Relaxed structures: LiFeNbO4

Shear strain was applied to LiFeNbO4 between [100] and [010]. The strain is the decrease of the right angle between them, in hundredths of a radian. Indices refer to the conventional cell of the ordered crystal (Imma). Only the atoms relaxed in the strained cells.

LiFeNbO4 (Imma), spin-polarized, unstable to distortion according to a learned potential, relaxed in PBE (VASP):
{"group": "Imma", "cell": {"a": 5.986, "b": 6.164, "c": 8.744}, "sites": [["Fe", "4d", 0.25, 0.25, 0.75], ["Li", "4e", 0, 0.25, 0.1394], ["Nb", "4b", 0, 0, 0.5], ["O", "8h", 0, 0.0206, 0.7273], ["O", "8i", 0.2232, 0.25, 0.4978]]}

LiFeNbO4 (Imma), +1.5% shear strain between [100] and [010], spin-polarized, relaxed in PBE (VASP):
{"group": "C2/c", "cell": {"a": 8.528, "b": 8.745, "c": 5.986, "beta": 133.72}, "sites": [["Fe", "4a", 0, 0, 0], ["Li", "4e", 0, 0.3895, 0.75], ["Nb", "4d", 0.25, 0.25, 0.5], ["O", "8f", 0.003, 0.2522, 0.0298], ["O", "8f", 0.2294, 0.0228, 0.4782]]}

LiFeNbO4 (Imma), +3% shear strain between [100] and [010], spin-polarized, relaxed in PBE (VASP):
{"group": "C2/c", "cell": {"a": 8.463, "b": 8.745, "c": 5.987, "beta": 133.28}, "sites": [["Fe", "4a", 0, 0, 0], ["Li", "4e", 0, 0.3895, 0.75], ["Nb", "4d", 0.25, 0.25, 0.5], ["O", "8f", 0.006, 0.2522, 0.0328], ["O", "8f", 0.2295, 0.0228, 0.477]]}

LiFeNbO4 (Imma), +4.5% shear strain between [100] and [010], spin-polarized, relaxed in PBE (VASP):
{"group": "C2/c", "cell": {"a": 8.399, "b": 8.745, "c": 5.987, "beta": 132.83}, "sites": [["Fe", "4a", 0, 0, 0], ["Li", "4e", 0, 0.3895, 0.75], ["Nb", "4d", 0.25, 0.25, 0.5], ["O", "8f", 0.009, 0.2522, 0.0357], ["O", "8f", 0.2297, 0.0228, 0.476]]}
